Relaxed structures: Mg3ZnO4

In Mg3ZnO4, one Zn atom in 4 was replaced by Ga, Ag or In. All runs used one cell of 32 atoms, in which the atoms and the lattice relaxed.

Ga substituting for Zn in Mg3ZnO4 (Pm-3m), 1 in 4, spin-polarized, relaxed in PBE (VASP):
{"group": "Im-3m", "cell": {"a": 8.593}, "sites": [["Ga", "2a", 0, 0, 0], ["Mg", "24h", 0, 0.2511, 0.2511], ["O", "8c", 0.25, 0.25, 0.25], ["O", "12d", 0, 0.25, 0.5], ["O", "12e", 0, 0, 0.2419], ["Zn", "6b", 0, 0, 0.5]]}

Ag substituting for Zn in Mg3ZnO4 (Pm-3m), 1 in 4, relaxed in PBE (VASP):
{"group": "Im-3m", "cell": {"a": 8.608}, "sites": [["Ag", "2a", 0, 0, 0], ["Mg", "24h", 0, 0.2514, 0.2514], ["O", "8c", 0.25, 0.25, 0.25], ["O", "12d", 0, 0.25, 0.5], ["O", "12e", 0, 0, 0.264], ["Zn", "6b", 0, 0, 0.5]]}

In substituting for Zn in Mg3ZnO4 (Pm-3m), 1 in 4, spin-polarized, relaxed in PBE (VASP):
{"group": "Im-3m", "cell": {"a": 8.667}, "sites": [["In", "2a", 0, 0, 0], ["Mg", "24h", 0, 0.2538, 0.2538], ["O", "8c", 0.25, 0.25, 0.25], ["O", "12d", 0, 0.25, 0.5], ["O", "12e", 0, 0, 0.2569], ["Zn", "6b", 0, 0, 0.5]]}
